Computed properties of CoAuAs4 (C2/m)

This crystal was derived from CoAuBi4 (C2/m; itself made from Bi2Pd by substitution) by replacing Bi by As.

We optimised the atoms and lattice with plane-wave rev-vdW-DF2 in VASP, keeping the symmetry.

Computing times, on virtual CPUs of a shared server
Method | k-points | One run
rev-vdW-DF2 (VASP) | 12×6×12 | 1.9 min on 4 CPUs
One run is the wall time to compute the 6-atom cell from scratch, at fixed geometry with those k-points, plus any analysis of its bands, orbitals and charges, which differs between methods.

A machine-learned potential finds that this structure, once disturbed, distorts and gains at least 123 meV per atom. The density of states is a broadened average over interpolated bands, and can be 20% or more from the value at the Fermi level itself. The properties listed below are for a state with no moment on Co.

The crystal is monoclinic, C2/m (No. 12), with a = 11.609 Å, b = 2.787 Å, c = 7.110 Å, β = 108.2°. Its sites are Co 2c (0, 0, 1/2); Au 2a (0, 0, 0); As 4i (0.6341, 0, 0.366), 4i (0.3665, 0, 0.224).

In rev-vdW-DF2 it is unstable against its elements.

Property | rev-vdW-DF2
Formation energy (eV/atom) | 0.142
Volume per atom (Å³) | 18.21
Density of states at E_F (states/eV per atom) | 0.52

It has no band gap in rev-vdW-DF2, and the states at the Fermi level are mainly Co d and As p. Local-orbital vdW-DF2 in the program SIESTA has no result, as its relaxation didn't settle in 14 steps.